Relaxed structures: ZrMoS4

In ZrMoS4, every Zr atom was replaced by Ti, Sn or Hf. Each began in the structure of ZrMoS4, and the atoms and the lattice relaxed within its symmetry.

ZrMoS4 (R3m), relaxed in rVV10 (our DFT code):
{"group": "R3m", "cell": {"a": 3.407, "c": 36.597}, "sites": [["Mo", "3a", 0, 0, 0], ["S", "3a", 0, 0, 0.1217], ["S", "3a", 0, 0, 0.2111], ["S", "3a", 0, 0, 0.6253], ["S", "3a", 0, 0, 0.7082], ["Zr", "3a", 0, 0, 0.4997]]}

ZrMoS4 (R3m), relaxed in HSE06+D3(BJ) (our DFT code):
{"group": "R3m", "cell": {"a": 3.307, "c": 35.346}, "sites": [["Mo", "3a", 0, 0, 0.0003], ["S", "3a", 0, 0, 0.1204], ["S", "3a", 0, 0, 0.212], ["S", "3a", 0, 0, 0.6248], ["S", "3a", 0, 0, 0.7091], ["Zr", "3a", 0, 0, 0.4994]]}

ZrMoS4 (R3m), relaxed in optB88-vdW (CP2K):
{"group": "R3m", "cell": {"a": 3.391, "c": 36.706}, "sites": [["Mo", "3a", 0, 0, 0.0001], ["S", "3a", 0, 0, 0.1218], ["S", "3a", 0, 0, 0.2109], ["S", "3a", 0, 0, 0.6253], ["S", "3a", 0, 0, 0.7082], ["Zr", "3a", 0, 0, 0.4996]]}

TiMoS4 (R3m), relaxed in rVV10 (our DFT code):
{"group": "R3m", "cell": {"a": 3.29, "c": 36.333}, "sites": [["Mo", "3a", 0, 0, 0], ["S", "3a", 0, 0, 0.2906], ["S", "3a", 0, 0, 0.3759], ["S", "3a", 0, 0, 0.7914], ["S", "3a", 0, 0, 0.8757], ["Ti", "3a", 0, 0, 0.5004]]}

TiMoS4 (R3m), relaxed in HSE06+D3(BJ) (our DFT code):
{"group": "R3m", "cell": {"a": 3.191, "c": 35.033}, "sites": [["Mo", "3a", 0, 0, 0.0003], ["S", "3a", 0, 0, 0.1231], ["S", "3a", 0, 0, 0.2092], ["S", "3a", 0, 0, 0.6235], ["S", "3a", 0, 0, 0.7105], ["Ti", "3a", 0, 0, 0.4994]]}

TiMoS4 (R3m), relaxed in optB88-vdW (CP2K):
{"group": "R3m", "cell": {"a": 3.276, "c": 36.418}, "sites": [["Mo", "3a", 0, 0, 0.0001], ["S", "3a", 0, 0, 0.1244], ["S", "3a", 0, 0, 0.2083], ["S", "3a", 0, 0, 0.6241], ["S", "3a", 0, 0, 0.7094], ["Ti", "3a", 0, 0, 0.4996]]}

SnMoS4 (R3m), relaxed in rVV10 (our DFT code):
{"group": "R3m", "cell": {"a": 3.437, "c": 36.554}, "sites": [["Mo", "3a", 0, 0, 0.0004], ["S", "3a", 0, 0, 0.2923], ["S", "3a", 0, 0, 0.375], ["S", "3a", 0, 0, 0.7879], ["S", "3a", 0, 0, 0.8786], ["Sn", "3a", 0, 0, 0.4999]]}

SnMoS4 (R3m), relaxed in HSE06+D3(BJ) (our DFT code):
{"group": "R3m", "cell": {"a": 3.326, "c": 35.416}, "sites": [["Mo", "3a", 0, 0, 0.9997], ["S", "3a", 0, 0, 0.1211], ["S", "3a", 0, 0, 0.2124], ["S", "3a", 0, 0, 0.6244], ["S", "3a", 0, 0, 0.7084], ["Sn", "3a", 0, 0, 0.5]]}

SnMoS4 (R3m), relaxed in optB88-vdW (CP2K):
{"group": "R3m", "cell": {"a": 3.44, "c": 36.527}, "sites": [["Mo", "3a", 0, 0, 0.0004], ["S", "3a", 0, 0, 0.2923], ["S", "3a", 0, 0, 0.3751], ["S", "3a", 0, 0, 0.7877], ["S", "3a", 0, 0, 0.8787], ["Sn", "3a", 0, 0, 0.4999]]}

HfMoS4 (R3m), relaxed in rVV10 (our DFT code):
{"group": "R3m", "cell": {"a": 3.393, "c": 36.647}, "sites": [["Hf", "3a", 0, 0, 0.4996], ["Mo", "3a", 0, 0, 0.0001], ["S", "3a", 0, 0, 0.1222], ["S", "3a", 0, 0, 0.2106], ["S", "3a", 0, 0, 0.6253], ["S", "3a", 0, 0, 0.7083]]}

HfMoS4 (R3m), relaxed in HSE06+D3(BJ) (our DFT code):
{"group": "R3m", "cell": {"a": 3.3, "c": 35.408}, "sites": [["Hf", "3a", 0, 0, 0.4994], ["Mo", "3a", 0, 0, 0.0003], ["S", "3a", 0, 0, 0.1209], ["S", "3a", 0, 0, 0.2115], ["S", "3a", 0, 0, 0.6248], ["S", "3a", 0, 0, 0.7091]]}

HfMoS4 (R3m), relaxed in optB88-vdW (CP2K):
{"group": "R3m", "cell": {"a": 3.372, "c": 36.699}, "sites": [["Hf", "3a", 0, 0, 0.4997], ["Mo", "3a", 0, 0, 0], ["S", "3a", 0, 0, 0.1226], ["S", "3a", 0, 0, 0.2103], ["S", "3a", 0, 0, 0.6251], ["S", "3a", 0, 0, 0.7083]]}

TiMoS4 (R3m), held on the lattice of ZrMoS4, relaxed in r2SCAN+D3(BJ) (our DFT code):
{"group": "R3m", "cell": {"a": 3.362, "c": 36.58}, "sites": [["Mo", "3a", 0, 0, 0], ["S", "3a", 0, 0, 0.1258], ["S", "3a", 0, 0, 0.2072], ["S", "3a", 0, 0, 0.6257], ["S", "3a", 0, 0, 0.7076], ["Ti", "3a", 0, 0, 0.4997]]}

TiMoS4 (R3m), held on the lattice of ZrMoS4, relaxed in rVV10 (our DFT code):
{"group": "R3m", "cell": {"a": 3.407, "c": 36.597}, "sites": [["Mo", "3a", 0, 0, 0.0002], ["S", "3a", 0, 0, 0.2919], ["S", "3a", 0, 0, 0.375], ["S", "3a", 0, 0, 0.7922], ["S", "3a", 0, 0, 0.8745], ["Ti", "3a", 0, 0, 0.5002]]}

TiMoS4 (R3m), held on the lattice of ZrMoS4, relaxed in HSE06+D3(BJ) (our DFT code):
{"group": "R3m", "cell": {"a": 3.307, "c": 35.33}, "sites": [["Mo", "3a", 0, 0, 0.9998], ["S", "3a", 0, 0, 0.2909], ["S", "3a", 0, 0, 0.3753], ["S", "3a", 0, 0, 0.7918], ["S", "3a", 0, 0, 0.8757], ["Ti", "3a", 0, 0, 0.5005]]}

TiMoS4 (R3m), held on the lattice of ZrMoS4, relaxed in optB88-vdW (CP2K):
{"group": "R3m", "cell": {"a": 3.391, "c": 36.706}, "sites": [["Mo", "3a", 0, 0, 0.9998], ["S", "3a", 0, 0, 0.1257], ["S", "3a", 0, 0, 0.2076], ["S", "3a", 0, 0, 0.625], ["S", "3a", 0, 0, 0.7081], ["Ti", "3a", 0, 0, 0.4999]]}
